Relaxed structures: Sn6Ge3Si5

The amount of Sb in Sn6Ge3Si5 was varied, by putting it in place of one Sn atom (site 2 of 6) in cells of 28 and 14 atoms. In each cell the atoms and the lattice relaxed.

Sn6Ge3Si5 (Cm), relaxed in PBE:
{"group": "Cm", "cell": {"a": 18.733, "b": 4.249, "c": 10.344, "beta": 111.85}, "sites": [["Ge", "2a", 0.0816, 0.5, 0.9575], ["Ge", "2a", 0.1494, 0, 0.9315], ["Ge", "2a", 0.2244, 0.5, 0.3963], ["Si", "2a", 0.2319, 0.5, 0.6415], ["Si", "2a", 0.2794, 0, 0.3416], ["Si", "2a", 0.2803, 0, 0.1083], ["Si", "2a", 0.336, 0.5, 0.0624], ["Si", "2a", 0.3494, 0.5, 0.8406], ["Sn", "2a", 0.0031, 0, 0.5026], ["Sn", "2a", 0.0784, 0.5, 0.2111], ["Sn", "2a", 0.1601, 0, 0.6795], ["Sn", "2a", 0.4159, 0, 0.5376], ["Sn", "2a", 0.4268, 0, 0.8176], ["Sn", "2a", 0.4833, 0.5, 0.2218]]}

Sb substituting for Sn (site 2 of 6) in Sn6Ge3Si5 (Cm), 8.33% Sb, relaxed in r2SCAN:
28
Lattice="-0.0068 -8.5125 0.0006 9.197 -2.1207 0.0723 -3.8023 -4.2601 9.4729" pbc="T T T"
Si 5.911 -6.383 0.629
Si 5.917 -2.122 0.641
Si 4.756 -8.509 1.058
Si 4.77 -4.252 1.069
Sn 0.649 -6.448 2.007
Sn 0.653 -2.066 1.995
Sn 7.997 -10.633 2.202
Sb 8.077 -6.377 2.173
Si 3.802 -8.508 3.261
Si 3.824 -4.255 3.274
Ge 2.621 -10.647 3.788
Ge 2.625 -6.371 3.794
Sn -1.881 -8.513 4.8
Sn -1.89 -4.264 4.797
Sn 5.588 -8.519 5.128
Sn 5.607 -4.241 5.136
Si 1.812 -10.636 6.114
Si 1.815 -6.386 6.117
Sn 0.358 -8.511 6.471
Sn 0.368 -4.253 6.463
Sn 4.745 -12.776 7.798
Sn 4.75 -8.501 7.798
Si 3.257 -10.638 8.003
Si 3.242 -6.381 8.016
Ge -0.811 -12.758 8.855
Ge -0.786 -8.529 8.862
Ge -2.131 -10.631 9.068
Ge -2.113 -6.398 9.058

Sb substituting for Sn (site 2 of 6) in Sn6Ge3Si5 (Cm), 8.33% Sb, relaxed in PBE:
28
Lattice="-0.0097 -8.5938 0.0004 9.305 -2.1378 0.0671 -3.8547 -4.3019 9.5712" pbc="T T T"
Si 5.979 -6.442 0.633
Si 5.977 -2.141 0.637
Si 4.813 -8.589 1.068
Si 4.829 -4.29 1.078
Sn 0.648 -6.512 2.027
Sn 0.654 -2.082 2.019
Sn 8.072 -10.73 2.214
Sb 8.161 -6.434 2.188
Si 3.849 -8.589 3.282
Si 3.875 -4.295 3.295
Ge 2.656 -10.747 3.827
Ge 2.661 -6.431 3.83
Sn -1.918 -4.307 4.849
Sn -1.91 -8.595 4.853
Sn 5.64 -8.599 5.179
Sn 5.663 -4.278 5.185
Si 1.838 -10.737 6.18
Si 1.843 -6.447 6.179
Sn 0.369 -8.592 6.532
Sn 0.381 -4.294 6.525
Sn 4.777 -12.898 7.877
Sn 4.785 -8.582 7.881
Si 3.277 -10.738 8.09
Si 3.262 -6.442 8.1
Ge -0.823 -12.88 8.945
Ge -0.795 -8.61 8.951
Ge -2.17 -10.732 9.157
Ge -2.148 -6.459 9.151

Sb substituting for Sn (site 2 of 6) in Sn6Ge3Si5 (Cm), 16.7% Sb, relaxed in r2SCAN:
14
Lattice="-0.0064 -4.2567 -0.0042 -9.2633 2.1145 -0.1321 3.7629 -0.0036 -9.3838" pbc="T T T"
Si 0.399 -0.013 -8.854
Si -0.713 -2.139 -8.441
Sn -4.774 -0.015 -7.498
Sb 2.623 0.001 -7.332
Si -1.628 -2.135 -6.24
Ge -2.791 -0.005 -5.709
Sn -7.363 -2.147 -4.757
Sn 0.174 -2.131 -4.395
Si -3.629 -0.008 -3.415
Sn -5.086 -2.135 -3.107
Sn -0.685 -2.137 -1.722
Si -2.189 -0.008 -1.541
Ge -6.249 -2.139 -0.719
Ge -7.578 -0.009 -0.564

Sb substituting for Sn (site 2 of 6) in Sn6Ge3Si5 (Cm), 16.7% Sb, relaxed in PBE:
14
Lattice="0.0075 -4.2997 0.002 -9.353 2.1666 -0.1248 3.8089 -0.0022 -9.5144" pbc="T T T"
Si 0.419 0.009 -8.977
Si -0.687 -2.142 -8.545
Sn -4.821 0.013 -7.602
Sb 2.635 -0.007 -7.426
Si -1.627 -2.145 -6.335
Ge -2.806 0.003 -5.783
Sn -7.422 -2.131 -4.801
Sn 0.17 -2.15 -4.45
Si -3.64 0.008 -3.453
Sn -5.104 -2.144 -3.138
Sn -0.692 -2.142 -1.741
Si -2.213 0.007 -1.551
Ge -6.279 -2.137 -0.716
Ge -7.643 0.011 -0.562
